Relaxed structures: KLaSiS4

The amount of Cl in KLaSiS4 was varied, by putting it in place of one S atom (site 3 of 3) in cells of 28 and 14 atoms. In each cell the atoms and the lattice relaxed.

KLaSiS4 (P21/m), relaxed in r2SCAN (VASP):
{"group": "P2_1/m", "cell": {"a": 6.612, "b": 6.617, "c": 8.71, "beta": 107.08}, "sites": [["K", "2e", 0.2749, 0.75, 0.0662], ["La", "2e", 0.2333, 0.75, 0.5524], ["S", "2e", 0.392, 0.25, 0.5613], ["S", "2e", 0.4084, 0.25, 0.1619], ["S", "4f", 0.0048, 0.5006, 0.2735], ["Si", "2e", 0.2137, 0.25, 0.3136]]}

KLaSiS4 (P21/m), relaxed in PBEsol (VASP):
{"group": "P2_1/m", "cell": {"a": 6.505, "b": 6.504, "c": 8.689, "beta": 107.23}, "sites": [["K", "2e", 0.2739, 0.75, 0.0664], ["La", "2e", 0.233, 0.75, 0.5514], ["S", "2e", 0.3899, 0.25, 0.5628], ["S", "2e", 0.4089, 0.25, 0.161], ["S", "4f", 0.0022, 0.0051, 0.7274], ["Si", "2e", 0.2109, 0.25, 0.3129]]}

Cl substituting for S (site 3 of 3) in KLaSiS4 (P21/m), 6.25% Cl, relaxed in r2SCAN (VASP):
28
Lattice="4.148 0 8.293 -6.6757 6.6292 -0.0269 -6.6757 -6.6292 -0.0269" pbc="T T T"
K -4.997 -1.657 0.491
K -5.066 4.972 0.538
S -11.019 1.621 1.283
S -4.344 1.694 1.31
S -7.268 -3.277 2.186
S -7.268 -0.037 2.186
S -0.676 0.023 2.289
S -7.352 3.292 2.262
Si -6.031 -4.966 2.567
Si -6.031 1.652 2.567
Cl -3.766 -1.657 3.63
La -9.346 1.475 3.632
S -3.68 4.972 3.629
La -2.671 1.839 3.659
S -5.448 -4.93 4.618
La -6.602 -1.657 4.554
La 0.191 -1.657 4.558
S -5.448 1.615 4.618
Si -3.175 4.972 5.722
Si -3.118 -1.657 5.797
S -1.894 -3.337 5.941
S -1.894 0.022 5.941
S -8.566 -0.004 6.032
S -1.891 3.318 6.059
S -4.872 -1.657 6.887
S 1.792 -1.657 6.963
K -4.203 -4.992 7.714
K -4.203 1.677 7.714

Cl substituting for S (site 3 of 3) in KLaSiS4 (P21/m), 6.25% Cl, relaxed in PBEsol (VASP):
28
Lattice="4.0683 0 8.2532 -6.5769 6.5146 -0.012 -6.5769 -6.5146 -0.012" pbc="T T T"
K -4.939 -1.629 0.488
K -5.004 4.886 0.551
S -10.854 1.582 1.3
S -4.277 1.675 1.312
S -7.195 -3.191 2.194
S -7.195 -0.066 2.194
S -0.72 -0.009 2.276
S -7.297 3.266 2.264
Si -5.965 -4.89 2.573
Si -5.965 1.633 2.573
Cl -3.73 -1.629 3.613
La -9.22 1.446 3.647
S -3.601 4.886 3.611
La -2.643 1.811 3.659
La 0.194 -1.629 4.534
S -5.391 -4.87 4.632
La -6.515 -1.629 4.551
S -5.391 1.612 4.632
Si -3.122 4.886 5.716
Si -3.07 -1.629 5.768
S -1.837 -3.31 5.913
S -1.837 0.052 5.913
S -8.41 0.027 6.039
S -1.833 3.23 6.051
S -4.822 -1.629 6.872
S 1.743 -1.629 6.942
K -4.151 -4.902 7.697
K -4.151 1.645 7.697

Cl substituting for S (site 3 of 3) in KLaSiS4 (P21/m), 12.5% Cl, spin-polarized, relaxed in r2SCAN (VASP):
14
Lattice="0 -6.6268 0 -6.4623 0 0.0308 2.5213 0 -8.587" pbc="T T T"
K -2.532 -1.657 -8.097
S -1.707 -4.97 -7.151
S -4.586 -3.288 -6.108
S -4.586 -0.025 -6.108
Si -3.331 -4.97 -5.84
Cl -1.206 -1.657 -5.39
La -0.07 -4.97 -4.773
S -2.773 -4.97 -3.757
La -3.609 -1.657 -3.76
Si -0.683 -1.657 -2.456
S 0.648 -3.298 -2.445
S 0.648 -0.015 -2.445
S -2.242 -1.657 -1.062
K -1.557 -4.97 -0.499

Cl substituting for S (site 3 of 3) in KLaSiS4 (P21/m), 12.5% Cl, spin-polarized, relaxed in PBEsol (VASP):
14
Lattice="0 -6.522 0 -6.3726 0 0.0688 2.5371 0 -8.528" pbc="T T T"
K -2.443 -1.63 -8.006
S -1.646 -4.891 -7.094
S -4.523 -3.205 -6.04
S -4.523 -0.056 -6.04
Si -3.267 -4.891 -5.773
Cl -1.137 -1.63 -5.292
La -0.039 -4.891 -4.725
S -2.722 -4.891 -3.685
La -3.554 -1.63 -3.702
Si -0.659 -1.63 -2.47
S 0.692 -6.516 -2.427
S 0.692 -3.267 -2.427
S -2.198 -1.63 -1.038
K -1.523 -4.891 -0.495
